Relaxed structures from a DFT study of interstitial Au in TiO2 (P42/mnm)

They can include metastable forms and reference structures, such as a clean host or a free molecule. Learned potentials proposed many of the starting structures, and made any amorphous part.

A periodic cell (AuO52Ti26, charge +1), relaxed in r2SCAN:
79
Lattice="9.1927 0 -2.9531 0 4.5963 -8.8593 4.5963 9.1927 0" pbc="T T T"
O 8.353 5.582 -10.385
O 10.022 8.342 -10.367
Ti 11.697 11.489 -10.396
O 10.058 12.716 -10.371
Ti 6.91 6.967 -10.346
O 8.406 10.348 -10.231
O 1.375 6.016 -8.88
O 6.355 5.97 -8.889
O 3.094 7.874 -8.858
O 7.767 7.936 -8.85
Ti 4.498 9.161 -8.92
O 5.956 10.524 -8.863
O 10.651 10.617 -8.868
Ti 9.276 11.972 -8.859
O 7.524 12.449 -8.864
O 12.38 12.453 -8.859
Ti 9.168 4.719 -8.836
Au 4.3 5.523 -8.787
O 10.439 6.144 -8.795
Ti 9.226 9.057 -8.82
O 8.417 10.333 -7.501
O 0.833 3.715 -7.352
Ti 2.186 6.931 -7.371
Ti 6.904 6.889 -7.368
O 5.432 8.215 -7.413
O 3.749 10.111 -7.373
O 12.902 10.088 -7.416
O 5.472 3.497 -7.333
O 8.32 5.548 -7.313
O 10.07 8.341 -7.336
Ti 6.692 11.48 -7.341
Ti 11.719 11.509 -7.323
O 3.384 5.543 -6.949
O 3.136 3.179 -5.919
O 7.815 3.245 -5.864
Ti 4.62 4.616 -5.944
Ti 9.259 4.618 -5.917
O 5.996 5.967 -5.93
O 10.614 6.015 -5.908
O 3.116 7.888 -5.903
O 7.765 7.898 -5.919
Ti 4.646 9.075 -5.919
Ti 9.225 9.34 -5.898
O 5.981 10.537 -5.895
O 10.666 10.593 -5.876
Ti 2.339 2.347 -4.453
O 0.867 3.74 -4.464
Ti 6.976 6.986 -4.458
Ti 11.411 6.953 -4.457
O 10.06 8.322 -4.463
O 8.294 10.146 -4.451
O 8.294 0.944 -4.42
Ti 6.857 2.349 -4.378
O 5.433 3.669 -4.418
O 10.046 3.769 -4.39
O 3.699 5.545 -4.409
O 8.315 5.586 -4.446
Ti 2.361 6.926 -4.423
O 5.462 8.267 -4.416
Ti 9.161 0.068 -2.952
O 1.268 1.488 -2.997
O 3.085 3.312 -2.988
O 7.769 3.326 -2.961
Ti 4.53 4.607 -2.976
O 6.005 5.947 -2.994
O 10.65 6.001 -2.967
O 3.162 7.847 -2.957
O 7.745 7.806 -2.96
O 12.395 7.845 -2.983
O 6.03 1.386 -2.93
Ti 9.143 4.759 -2.943
Ti 4.581 9.242 -2.945
Ti 9.176 9.21 -2.913
O 3.505 1.029 -1.866
Ti 2.157 2.345 -1.527
O 5.424 3.646 -1.476
O 3.71 5.544 -1.491
Ti 6.688 6.84 -1.523
O 5.446 8.301 -1.512

A periodic cell (AuO52Ti26, charge +2, atomic moments summing to 0.9 μB), relaxed in r2SCAN:
79
Lattice="9.1927 0 -2.9531 0 4.5963 -8.8593 4.5963 9.1927 0" pbc="T T T"
O 8.319 10.102 -10.38
Ti 11.441 11.483 -10.373
O 10.05 12.874 -10.391
O 8.288 5.497 -10.339
Ti 6.884 6.849 -10.298
O 10.075 8.259 -10.319
Ti 0.083 4.626 -8.874
Ti 9.15 4.635 -8.883
O 1.403 6.012 -8.882
O 10.594 5.982 -8.869
O 3.201 7.807 -8.855
O 7.781 7.808 -8.856
Ti 9.187 9.194 -8.867
O 10.595 10.58 -8.875
O 7.784 12.407 -8.864
O 12.36 12.42 -8.887
Ti 4.633 4.557 -8.848
O 6.018 5.968 -8.844
Ti 4.713 9.153 -8.83
O 6.003 10.589 -8.845
O 0.909 3.721 -7.373
O 5.494 3.698 -7.392
O 3.68 5.474 -7.407
Ti 2.349 6.871 -7.378
Ti 6.934 6.903 -7.36
Ti 11.426 6.869 -7.374
O 5.498 8.294 -7.362
O 10.056 8.286 -7.354
O 3.688 10.094 -7.413
O 8.301 10.128 -7.413
O 12.862 10.121 -7.396
Ti 6.837 11.518 -7.404
Ti 11.489 11.537 -7.435
O 8.328 5.513 -7.342
Ti 9.221 4.463 -5.954
O 10.749 5.875 -5.965
O 5.925 6.004 -5.963
Ti 9.201 9.358 -5.959
O 7.826 3.139 -5.927
O 3.184 3.184 -5.898
Ti 4.509 4.569 -5.906
O 3.18 7.798 -5.935
O 7.72 7.835 -5.871
Ti 4.469 9.232 -5.942
O 5.982 10.583 -5.924
O 10.56 10.662 -5.93
Ti 2.235 2.252 -4.464
O 0.863 3.642 -4.469
Ti 6.889 2.299 -4.437
O 5.521 3.709 -4.448
O 10.111 3.7 -4.433
O 8.068 5.253 -4.445
O 3.751 5.501 -4.444
Ti 6.506 6.878 -4.433
Au 9.188 6.895 -4.437
Ti 11.871 6.915 -4.442
O 5.4 8.318 -4.441
O 10.309 8.541 -4.428
O 8.266 10.091 -4.441
O 12.854 10.086 -4.42
O 3.195 3.197 -2.976
Ti 4.596 4.5 -2.979
O 10.656 5.958 -3.002
O 3.235 7.804 -3.014
O 1.391 1.405 -2.942
O 5.953 1.463 -2.944
O 7.815 3.131 -2.941
Ti 9.177 4.432 -2.916
O 5.945 5.99 -2.906
O 12.45 7.789 -2.909
O 7.628 7.92 -2.906
Ti 4.583 9.295 -2.937
Ti 9.154 9.326 -2.921
Ti 2.354 2.349 -1.456
O 5.514 3.673 -1.477
O 3.784 5.476 -1.473
Ti 6.949 6.921 -1.5
O 5.432 8.292 -1.479
O 3.727 0.957 -1.449

A periodic cell (AuO52Ti26, charge +5), relaxed in r2SCAN:
79
Lattice="9.1927 0 -2.9531 0 4.5963 -8.8593 4.5963 9.1927 0" pbc="T T T"
O 10.368 13.058 -10.487
O 8.16 5.503 -10.332
Ti 6.961 7.167 -10.315
O 10.16 8.414 -10.34
O 8.265 10.019 -10.321
Ti 11.58 11.292 -10.316
Ti 9.283 4.633 -8.99
Au 2.2 4.57 -8.857
Ti 5.053 4.601 -8.9
O 6.002 6.123 -8.869
O 10.577 6.056 -8.911
O 1.234 6.269 -8.864
O 3.273 7.769 -8.862
O 7.965 12.188 -8.875
O 12.486 12.344 -8.912
O 7.88 7.829 -8.832
Ti 4.631 9.113 -8.8
Ti 9.275 9.203 -8.809
O 5.977 10.571 -8.833
O 10.567 10.665 -8.834
O 3.542 5.367 -7.561
O 8.306 5.495 -7.472
O 1.119 3.716 -7.425
O 5.615 3.774 -7.363
O 5.575 8.335 -7.354
O 10.185 8.335 -7.367
Ti 11.646 11.479 -7.425
Ti 6.983 6.935 -7.327
Ti 2.239 7.104 -7.348
O 3.691 9.986 -7.341
O 8.333 10.022 -7.33
O 12.914 10.059 -7.329
Ti 6.932 11.249 -7.311
Ti 9.172 4.667 -6.033
O 3.254 3.12 -5.907
O 7.861 3.216 -5.934
Ti 4.507 4.509 -5.936
O 10.556 6.048 -5.939
O 5.949 6.059 -5.949
O 3.281 7.752 -5.89
O 7.869 7.76 -5.872
O 5.972 10.587 -5.866
O 10.584 10.673 -5.929
Ti 4.661 9.108 -5.807
Ti 9.372 9.24 -5.849
Ti 6.862 2.494 -4.506
O 0.938 3.738 -4.478
O 5.482 3.761 -4.472
O 10.134 3.831 -4.465
O 3.654 5.457 -4.467
O 8.251 5.488 -4.472
Ti 11.5 6.748 -4.454
Ti 6.855 6.877 -4.511
Ti 2.257 2.301 -4.389
Ti 2.353 6.917 -4.41
O 8.274 10.034 -4.425
O 12.715 10.07 -4.43
O 5.54 8.32 -4.341
O 10.284 8.423 -4.302
O 3.257 3.149 -2.977
O 7.839 3.238 -2.994
Ti 4.526 4.63 -2.971
Ti 9.141 4.717 -3.017
O 5.938 5.989 -2.985
O 12.497 7.574 -2.962
Ti 8.964 9.105 -2.97
O 1.37 1.454 -2.895
O 6.005 1.489 -2.94
O 10.535 6.031 -2.945
O 3.274 7.729 -2.919
O 7.857 7.685 -2.937
Ti 11.952 9.31 -2.921
Ti 4.605 9.208 -2.822
Ti 2.221 2.552 -1.49
O 5.534 3.774 -1.496
O 3.647 5.408 -1.475
Ti 6.838 6.648 -1.517
O 5.702 8.315 -1.441
O 3.549 0.745 -1.321

A periodic cell (AuO52Ti26, charge +5), relaxed in HSE06:
79
Lattice="9.1927 0 -2.9531 0 4.5963 -8.8593 4.5963 9.1927 0" pbc="T T T"
O 8.308 5.418 -10.363
O 10.089 8.307 -10.369
Ti 6.92 6.743 -10.272
O 8.289 10.061 -10.308
Ti 11.546 11.461 -10.275
O 10.135 12.842 -10.325
Ti 9.2 4.577 -8.862
O 6.025 5.97 -8.875
O 10.59 6 -8.889
O 7.803 7.739 -8.878
Ti 4.711 9.184 -8.899
O 6.008 10.599 -8.851
Ti 4.693 4.437 -8.812
O 3.295 7.739 -8.816
Ti 9.195 9.043 -8.83
O 10.632 10.56 -8.822
O 7.83 12.33 -8.85
O 12.409 12.338 -8.827
Ti 4.615 13.532 -8.798
O 0.928 3.677 -7.361
O 3.669 5.445 -7.428
O 8.282 5.469 -7.402
Ti 6.827 6.943 -7.365
Ti 11.454 6.879 -7.443
O 5.528 8.31 -7.375
O 10.088 8.272 -7.379
O 8.279 10.028 -7.388
O 3.72 10.065 -7.385
Ti 6.981 11.394 -7.4
Ti 11.496 11.36 -7.418
O 5.541 3.701 -7.335
Ti 2.313 6.977 -7.347
O 12.911 10.03 -7.347
Ti 4.517 4.706 -5.952
Ti 9.191 4.804 -5.967
O 3.185 3.176 -5.888
O 5.977 6.007 -5.914
O 10.573 6.04 -5.911
O 7.798 7.739 -5.912
O 3.175 7.777 -5.941
Ti 9.095 9.156 -5.863
Ti 4.615 9.295 -5.934
O 6.004 10.599 -5.885
O 10.512 10.598 -5.949
O 7.924 3.072 -5.719
Ti 2.284 2.41 -4.491
O 5.518 8.276 -4.455
Ti 6.45 2.27 -4.421
Au 9.202 2.27 -4.43
O 0.902 3.727 -4.401
O 5.45 3.74 -4.444
O 10.272 3.88 -4.429
O 3.673 5.495 -4.437
O 8.284 5.484 -4.426
Ti 6.879 6.835 -4.439
Ti 11.499 6.868 -4.429
O 10.119 8.287 -4.437
O 12.725 9.86 -4.427
O 8.277 10.029 -4.4
O 7.922 3.069 -3.135
O 3.282 3.147 -3.008
O 5.991 6.006 -2.955
O 3.221 7.7 -2.963
Ti 4.59 8.932 -3.026
Ti 9.202 9.054 -2.975
O 5.93 1.401 -2.896
Ti 4.606 4.688 -2.932
Ti 9.215 4.81 -2.877
O 10.586 6.04 -2.94
O 7.816 7.734 -2.949
O 12.426 7.7 -2.946
O 1.29 1.479 -2.769
O 3.762 0.808 -1.46
Ti 2.761 2.277 -1.485
O 5.532 3.71 -1.504
O 3.687 5.453 -1.467
Ti 6.928 6.907 -1.468
O 5.523 8.256 -1.478
O 1.288 1.478 -0.183

A periodic cell (AuO52Ti26, charge +4, net moment 1 μB), relaxed in HSE06:
79
Lattice="9.1927 0 -2.9531 0 4.5963 -8.8593 4.5963 9.1927 0" pbc="T T T"
O 8.304 10.063 -10.371
O 10.062 12.913 -10.381
O 8.297 5.493 -10.343
Ti 6.912 6.876 -10.284
O 10.099 8.296 -10.322
Ti 11.479 11.572 -10.332
Ti 9.185 4.7 -8.902
O 1.405 6.027 -8.865
O 10.589 6.015 -8.855
O 3.214 7.776 -8.856
Ti 9.188 9.191 -8.865
O 6.007 10.598 -8.867
O 10.584 10.614 -8.893
O 7.788 12.374 -8.876
O 12.346 12.404 -8.91
Ti 4.591 4.491 -8.829
O 6.033 5.985 -8.822
O 7.794 7.774 -8.839
Ti 4.715 9.114 -8.823
Ti 11.46 11.512 -7.451
O 0.911 3.734 -7.381
O 5.484 3.703 -7.387
O 3.677 5.461 -7.398
O 8.315 5.475 -7.351
Ti 6.895 6.818 -7.403
Ti 2.381 6.854 -7.394
Ti 11.43 6.949 -7.407
O 10.072 8.325 -7.359
O 3.657 10.066 -7.435
O 8.278 10.093 -7.411
O 12.857 10.125 -7.402
Ti 6.804 11.534 -7.387
O 5.528 8.321 -7.345
Ti 9.195 4.388 -5.989
O 5.913 6.026 -5.953
Ti 4.465 9.274 -5.951
Ti 9.189 9.41 -5.972
O 7.806 3.138 -5.924
O 3.183 3.169 -5.914
Ti 4.486 4.571 -5.878
O 10.63 6.004 -5.87
O 3.177 7.79 -5.912
O 5.97 10.613 -5.923
O 10.565 10.66 -5.923
O 7.871 7.713 -5.733
Ti 2.256 2.248 -4.463
O 0.882 3.677 -4.473
Ti 11.93 6.901 -4.46
O 5.414 8.353 -4.452
Ti 6.891 2.301 -4.437
O 5.511 3.71 -4.444
O 10.105 3.694 -4.438
O 8.117 5.288 -4.434
O 3.696 5.464 -4.421
Ti 6.448 6.892 -4.415
Au 9.186 6.893 -4.434
O 10.259 8.505 -4.437
O 8.273 10.099 -4.434
O 12.864 10.084 -4.427
O 10.507 6.08 -3.137
O 1.391 1.425 -2.957
O 3.197 3.176 -2.961
Ti 4.588 4.477 -2.981
O 3.259 7.788 -3.021
O 7.748 7.792 -3
O 5.973 1.463 -2.947
O 7.812 3.133 -2.948
Ti 9.188 4.381 -2.904
O 5.925 6.006 -2.899
O 12.464 7.767 -2.919
Ti 4.593 9.313 -2.936
Ti 9.178 9.406 -2.884
Ti 2.33 2.35 -1.46
O 5.52 3.669 -1.472
O 3.771 5.441 -1.466
Ti 6.946 6.835 -1.469
O 5.488 8.33 -1.499
O 3.706 0.923 -1.443
Ti 0.103 0.028 -0.04

A periodic cell (AuO52Ti26, charge +3), relaxed in HSE06:
79
Lattice="9.1927 0 -2.9531 0 4.5963 -8.8593 4.5963 9.1927 0" pbc="T T T"
O 8.286 5.476 -10.352
O 8.254 10.085 -10.386
Ti 6.99 6.886 -10.343
O 10.135 8.331 -10.302
Ti 11.403 11.528 -10.347
O 10.098 12.936 -10.333
Ti 4.601 4.716 -8.904
O 5.998 6.012 -8.876
O 10.533 6.037 -8.906
O 7.794 7.807 -8.907
Ti 4.604 9.203 -8.867
Ti 9.034 9.248 -8.906
O 5.995 10.619 -8.892
O 10.579 10.616 -8.874
O 7.742 12.417 -8.921
O 12.376 12.384 -8.855
Ti 9.096 4.577 -8.837
O 1.447 5.996 -8.812
O 3.197 7.795 -8.844
Ti 4.59 13.704 -8.825
O 0.902 3.714 -7.396
O 5.449 3.654 -7.437
O 8.363 5.498 -7.402
Ti 2.314 6.85 -7.402
Ti 6.824 6.893 -7.362
Ti 11.056 6.907 -7.369
O 5.467 8.327 -7.362
O 9.998 8.347 -7.406
O 3.697 10.107 -7.407
O 8.266 10.137 -7.405
O 12.875 10.111 -7.386
Ti 11.447 11.444 -7.428
Ti 6.889 11.537 -7.442
O 3.736 5.5 -7.348
Ti 4.628 4.422 -5.986
O 6.171 5.898 -6.009
O 7.836 7.812 -5.967
Ti 4.616 9.405 -5.971
O 3.216 3.155 -5.929
O 7.792 3.207 -5.92
Ti 9.193 4.483 -5.94
O 10.546 6.005 -5.861
Ti 9.194 9.324 -5.885
O 10.591 10.612 -5.905
O 5.974 10.669 -5.927
O 12.218 7.926 -5.817
O 3.279 7.73 -5.709
Ti 7.323 6.908 -4.461
Ti 11.569 6.913 -4.47
O 8.338 0.971 -4.388
Ti 2.295 2.305 -4.432
Ti 6.932 2.377 -4.401
O 0.923 3.707 -4.444
O 5.508 3.704 -4.44
O 10.116 3.683 -4.424
O 3.53 5.3 -4.443
O 8.388 5.472 -4.423
Au 4.597 6.91 -4.44
O 10.018 8.324 -4.427
O 5.656 8.519 -4.431
O 8.269 10.11 -4.432
O 5.909 6.086 -3.168
O 6.006 1.431 -2.972
O 7.806 3.203 -2.954
O 12.385 7.806 -2.953
Ti 9.289 9.237 -2.983
O 1.377 1.467 -2.944
O 3.216 3.148 -2.946
Ti 4.575 4.412 -2.901
Ti 9.344 4.573 -2.914
O 10.593 6.014 -2.924
O 7.85 7.779 -2.923
Ti 4.548 9.39 -2.884
O 3.692 0.91 -1.477
O 5.497 3.707 -1.472
O 3.722 5.494 -1.519
Ti 6.874 6.978 -1.479
O 5.455 8.316 -1.522
Ti 2.299 2.278 -1.433

A periodic cell (AuO52Ti26, charge +2, net moment 1 μB), relaxed in HSE06:
79
Lattice="9.1927 0 -2.9531 0 4.5963 -8.8593 4.5963 9.1927 0" pbc="T T T"
O 10.023 8.347 -10.363
Ti 11.72 11.489 -10.399
O 10.049 12.692 -10.352
O 8.309 5.549 -10.349
Ti 6.859 6.92 -10.34
O 8.402 10.327 -10.229
Au 4.057 5.415 -8.868
O 1.416 6.015 -8.862
O 6.074 6.077 -8.866
O 3.125 7.841 -8.858
O 7.772 7.853 -8.857
Ti 4.53 9.15 -8.917
O 5.964 10.553 -8.866
O 10.663 10.596 -8.864
Ti 9.307 11.898 -8.861
O 12.4 12.423 -8.86
O 7.564 12.455 -8.863
Ti 9.204 4.679 -8.836
O 10.509 6.107 -8.83
Ti 9.175 9.008 -8.8
O 8.421 10.31 -7.518
O 5.458 3.497 -7.366
O 0.841 3.721 -7.373
O 8.296 5.531 -7.371
Ti 6.867 6.872 -7.356
O 5.436 8.257 -7.379
O 3.745 10.102 -7.385
O 12.921 10.103 -7.386
Ti 2.178 7.008 -7.34
O 10.048 8.323 -7.341
Ti 6.679 11.486 -7.341
Ti 11.733 11.515 -7.313
O 3.583 5.647 -6.952
O 3.136 3.194 -5.924
O 7.799 3.258 -5.868
Ti 4.652 4.59 -5.924
Ti 9.23 4.652 -5.936
O 6.044 5.952 -5.92
O 10.605 6.024 -5.909
O 3.102 7.908 -5.877
O 7.74 7.869 -5.922
Ti 4.636 9.1 -5.915
Ti 9.279 9.348 -5.898
O 5.981 10.574 -5.898
O 10.671 10.603 -5.871
Ti 2.376 2.335 -4.461
Ti 11.425 6.934 -4.452
Ti 6.978 7.005 -4.465
O 10.066 8.322 -4.479
O 8.307 10.129 -4.469
O 8.319 0.954 -4.418
Ti 6.874 2.37 -4.356
O 5.438 3.678 -4.395
O 0.86 3.757 -4.442
O 10.027 3.773 -4.403
O 3.709 5.533 -4.417
O 8.319 5.581 -4.428
Ti 2.377 6.908 -4.41
O 5.459 8.29 -4.424
O 1.315 1.482 -2.982
O 3.075 3.314 -2.994
Ti 4.532 4.621 -2.966
O 5.993 5.979 -2.976
O 10.645 6.004 -2.979
O 3.172 7.831 -2.961
O 7.747 7.809 -2.959
O 12.387 7.839 -2.983
Ti 9.149 0.109 -2.946
O 6.061 1.378 -2.944
O 7.752 3.31 -2.933
Ti 9.122 4.787 -2.931
Ti 4.591 9.231 -2.936
Ti 9.187 9.162 -2.935
O 3.604 1.078 -1.924
Ti 2.109 2.414 -1.553
O 5.427 3.677 -1.486
O 3.706 5.522 -1.479
Ti 6.664 6.859 -1.532
O 5.444 8.316 -1.496

A periodic cell (AuO52Ti26, charge +1), relaxed in HSE06:
79
Lattice="9.1927 0 -2.9531 0 4.5963 -8.8593 4.5963 9.1927 0" pbc="T T T"
O 8.389 5.586 -10.415
Ti 6.943 7.039 -10.422
O 10.007 8.33 -10.371
Ti 11.709 11.492 -10.414
O 10.047 12.73 -10.353
O 8.41 10.337 -10.239
O 6.385 5.954 -9.01
Ti 4.493 9.186 -8.954
Ti 9.155 4.724 -8.854
O 1.398 6.019 -8.917
O 3.098 7.86 -8.859
O 7.77 7.907 -8.863
O 5.944 10.546 -8.879
O 10.645 10.615 -8.89
Ti 9.295 11.96 -8.873
O 7.559 12.423 -8.867
O 12.391 12.427 -8.869
O 10.409 6.164 -8.777
Ti 9.184 9.042 -8.812
Au 4.516 5.651 -8.457
O 8.407 10.284 -7.498
O 0.832 3.707 -7.363
Ti 6.831 6.811 -7.405
Ti 2.152 6.94 -7.406
O 5.453 8.239 -7.417
O 3.737 10.096 -7.394
O 12.907 10.064 -7.416
Ti 6.664 11.475 -7.367
O 5.466 3.424 -7.323
O 8.287 5.504 -7.334
O 10.077 8.356 -7.345
Ti 11.718 11.494 -7.339
O 3.192 5.399 -7
Ti 4.559 4.632 -5.974
O 7.758 7.845 -5.951
O 3.148 3.136 -5.914
O 7.819 3.214 -5.893
Ti 9.26 4.599 -5.922
O 6.005 5.965 -5.891
O 10.607 6.023 -5.925
O 3.145 7.826 -5.938
Ti 4.64 9.059 -5.938
Ti 9.212 9.311 -5.891
O 5.975 10.548 -5.913
O 10.664 10.568 -5.873
Ti 2.327 2.352 -4.479
O 5.426 3.68 -4.454
O 0.874 3.751 -4.47
Ti 6.994 6.989 -4.484
Ti 11.394 6.992 -4.489
O 10.058 8.315 -4.469
O 8.307 0.922 -4.44
Ti 6.819 2.33 -4.421
O 10.061 3.779 -4.413
O 3.691 5.523 -4.445
O 8.331 5.573 -4.445
Ti 2.33 6.918 -4.445
O 5.469 8.278 -4.442
O 8.296 10.113 -4.433
Ti 9.169 0.079 -2.976
O 6.044 1.412 -2.955
O 1.323 1.459 -2.979
O 3.11 3.272 -3.008
O 7.778 3.316 -3.002
Ti 4.549 4.608 -3.011
Ti 9.197 4.767 -2.972
O 6.003 5.959 -2.988
O 10.656 6.01 -2.981
O 3.168 7.822 -2.974
O 7.737 7.818 -2.965
O 12.391 7.833 -2.993
Ti 4.592 9.227 -2.953
Ti 9.134 9.248 -2.874
O 3.617 1.04 -1.722
Ti 2.213 2.317 -1.549
O 5.438 3.668 -1.496
O 3.706 5.505 -1.514
Ti 6.707 6.851 -1.55
O 5.449 8.295 -1.523

A periodic cell (AuO52Ti26, charge +5), relaxed in DD-RSH-CAM:
79
Lattice="9.1927 0 -2.9531 0 4.5963 -8.8593 4.5963 9.1927 0" pbc="T T T"
O 8.308 5.415 -10.361
O 10.085 8.311 -10.368
Ti 6.912 6.733 -10.271
O 8.295 10.061 -10.312
Ti 11.544 11.464 -10.276
O 10.131 12.841 -10.324
Ti 9.2 4.575 -8.861
O 6.031 5.969 -8.871
O 10.594 6.003 -8.892
O 7.795 7.737 -8.881
Ti 4.701 9.187 -8.891
O 6.016 10.594 -8.851
O 7.822 12.33 -8.851
Ti 4.684 4.434 -8.81
O 3.283 7.739 -8.823
Ti 9.18 9.046 -8.831
O 10.638 10.562 -8.825
O 12.404 12.333 -8.824
Ti 4.608 13.527 -8.799
O 0.919 3.674 -7.363
O 3.679 5.449 -7.427
O 8.291 5.471 -7.401
Ti 6.833 6.94 -7.362
Ti 11.455 6.876 -7.442
O 5.524 8.309 -7.377
O 10.08 8.272 -7.384
O 8.284 10.028 -7.386
O 3.727 10.065 -7.38
Ti 6.975 11.397 -7.402
Ti 11.495 11.35 -7.421
O 5.531 3.696 -7.336
Ti 2.313 6.987 -7.343
O 12.915 10.027 -7.348
Ti 4.526 4.71 -5.954
Ti 9.198 4.81 -5.964
O 3.179 3.177 -5.893
O 5.985 6.008 -5.912
O 10.581 6.038 -5.911
O 7.791 7.744 -5.912
O 3.169 7.775 -5.939
Ti 9.105 9.152 -5.87
Ti 4.63 9.291 -5.933
O 6.012 10.601 -5.881
O 10.524 10.598 -5.94
O 7.92 3.072 -5.713
Ti 2.293 2.418 -4.493
O 5.512 8.276 -4.451
Ti 6.451 2.286 -4.421
Au 9.202 2.273 -4.428
O 0.901 3.731 -4.402
O 5.437 3.741 -4.442
O 10.251 3.885 -4.428
O 3.676 5.496 -4.439
O 8.295 5.495 -4.427
Ti 6.885 6.846 -4.436
Ti 11.499 6.869 -4.429
O 10.114 8.28 -4.436
O 12.748 9.856 -4.429
O 8.291 10.03 -4.401
O 7.917 3.07 -3.142
O 3.269 3.148 -3
O 5.997 6.004 -2.958
O 3.211 7.703 -2.964
Ti 4.581 8.927 -3.023
Ti 9.202 9.053 -2.979
O 5.942 1.4 -2.904
Ti 4.605 4.689 -2.928
Ti 9.224 4.814 -2.881
O 10.595 6.037 -2.94
O 7.809 7.737 -2.946
O 12.419 7.702 -2.946
O 1.293 1.48 -2.762
O 3.774 0.807 -1.463
Ti 2.759 2.262 -1.484
O 5.517 3.71 -1.502
O 3.693 5.46 -1.468
Ti 6.922 6.896 -1.469
O 5.512 8.246 -1.477
O 1.291 1.476 -0.19

A periodic cell (AuO52Ti26, charge +4, net moment 1 μB), relaxed in DD-RSH-CAM:
79
Lattice="9.1927 0 -2.9531 0 4.5963 -8.8593 4.5963 9.1927 0" pbc="T T T"
O 8.304 10.056 -10.373
O 10.061 12.921 -10.379
O 8.304 5.494 -10.337
Ti 6.918 6.882 -10.279
O 10.089 8.293 -10.325
Ti 11.48 11.589 -10.329
Ti 9.203 4.702 -8.9
O 1.409 6.022 -8.861
O 10.593 6.016 -8.851
O 3.21 7.771 -8.856
Ti 9.188 9.192 -8.865
O 6.013 10.594 -8.867
O 10.584 10.616 -8.898
O 7.783 12.372 -8.881
O 12.34 12.401 -8.912
Ti 4.573 4.493 -8.832
O 6.037 5.989 -8.82
O 7.792 7.773 -8.833
Ti 4.708 9.11 -8.822
Ti 11.457 11.506 -7.456
O 0.907 3.735 -7.385
O 5.476 3.702 -7.395
O 3.68 5.462 -7.393
O 8.315 5.468 -7.352
Ti 6.894 6.801 -7.404
Ti 2.377 6.856 -7.394
Ti 11.438 6.966 -7.407
O 10.072 8.332 -7.359
O 3.666 10.07 -7.432
O 8.287 10.095 -7.407
O 12.858 10.124 -7.402
Ti 6.807 11.533 -7.385
O 5.518 8.319 -7.348
Ti 9.184 4.381 -5.984
Ti 4.472 9.279 -5.954
Ti 9.195 9.415 -5.964
O 7.801 3.136 -5.928
O 3.178 3.174 -5.917
Ti 4.495 4.572 -5.885
O 5.924 6.03 -5.939
O 10.638 6.002 -5.871
O 3.171 7.795 -5.911
O 5.974 10.618 -5.923
O 10.569 10.661 -5.925
O 7.876 7.712 -5.716
Ti 2.26 2.26 -4.459
O 0.877 3.676 -4.469
Ti 11.923 6.873 -4.462
Ti 6.891 2.3 -4.438
O 5.504 3.701 -4.445
O 10.096 3.678 -4.438
O 8.143 5.275 -4.436
O 3.708 5.461 -4.422
Ti 6.455 6.919 -4.412
Au 9.188 6.894 -4.435
O 5.403 8.351 -4.448
O 10.233 8.517 -4.436
O 8.281 10.115 -4.434
O 12.872 10.091 -4.428
O 10.502 6.083 -3.153
O 1.391 1.425 -2.962
O 3.197 3.175 -2.957
Ti 4.593 4.477 -2.985
O 3.25 7.787 -3.007
O 7.74 7.792 -3.001
O 5.98 1.463 -2.944
O 7.809 3.131 -2.948
Ti 9.182 4.377 -2.909
O 5.936 6.005 -2.912
O 12.452 7.763 -2.933
Ti 4.591 9.312 -2.932
Ti 9.19 9.412 -2.889
Ti 2.325 2.339 -1.462
O 5.519 3.668 -1.469
O 3.782 5.441 -1.472
Ti 6.94 6.819 -1.467
O 5.475 8.331 -1.497
O 3.71 0.923 -1.45
Ti 0.093 0.027 -0.035

A periodic cell (AuO52Ti26, charge +3), relaxed in DD-RSH-CAM:
79
Lattice="9.1927 0 -2.9531 0 4.5963 -8.8593 4.5963 9.1927 0" pbc="T T T"
O 8.261 10.085 -10.385
O 8.29 5.474 -10.346
Ti 6.983 6.888 -10.342
O 10.125 8.329 -10.303
Ti 11.406 11.527 -10.347
O 10.094 12.941 -10.34
Ti 4.613 4.71 -8.902
O 6.002 6.016 -8.87
O 10.54 6.045 -8.891
O 7.788 7.807 -8.902
Ti 4.601 9.204 -8.863
Ti 9.041 9.249 -8.907
O 5.995 10.621 -8.898
O 10.582 10.624 -8.875
O 7.741 12.414 -8.921
O 12.375 12.385 -8.858
Ti 9.107 4.577 -8.842
O 1.449 6.001 -8.812
O 3.196 7.791 -8.838
Ti 4.579 13.708 -8.826
O 0.895 3.716 -7.399
O 5.453 3.661 -7.436
O 8.368 5.492 -7.401
Ti 2.314 6.837 -7.4
Ti 6.831 6.899 -7.357
Ti 11.069 6.932 -7.363
O 5.467 8.334 -7.357
O 9.99 8.352 -7.402
O 3.701 10.11 -7.404
O 8.267 10.134 -7.406
O 12.88 10.121 -7.387
Ti 6.885 11.531 -7.45
Ti 11.451 11.452 -7.424
O 3.737 5.493 -7.349
Ti 4.621 4.415 -5.985
O 6.173 5.906 -6.001
O 7.836 7.809 -5.956
Ti 4.62 9.408 -5.968
O 3.213 3.151 -5.934
O 7.796 3.2 -5.916
Ti 9.197 4.486 -5.939
O 10.551 6.01 -5.871
Ti 9.19 9.326 -5.883
O 10.589 10.618 -5.911
O 5.978 10.674 -5.929
O 12.217 7.915 -5.822
O 3.274 7.734 -5.703
Ti 7.312 6.883 -4.468
Ti 11.563 6.908 -4.47
O 8.335 0.964 -4.39
Ti 2.295 2.307 -4.435
Ti 6.927 2.366 -4.406
O 0.918 3.705 -4.442
O 5.503 3.695 -4.441
O 10.117 3.683 -4.423
O 3.55 5.282 -4.446
O 8.395 5.467 -4.426
Au 4.594 6.907 -4.438
O 10.016 8.328 -4.429
O 5.636 8.536 -4.431
O 8.271 10.113 -4.432
O 5.916 6.085 -3.172
O 6.008 1.432 -2.968
O 7.8 3.194 -2.953
O 12.382 7.802 -2.957
Ti 9.279 9.237 -2.982
O 1.38 1.472 -2.942
O 3.212 3.143 -2.945
Ti 4.57 4.41 -2.91
Ti 9.338 4.572 -2.915
O 10.597 6.012 -2.928
O 7.841 7.772 -2.938
Ti 4.555 9.395 -2.888
O 3.699 0.909 -1.475
O 5.489 3.708 -1.472
O 3.724 5.483 -1.522
Ti 6.875 6.99 -1.476
O 5.453 8.325 -1.522
Ti 2.305 2.284 -1.427
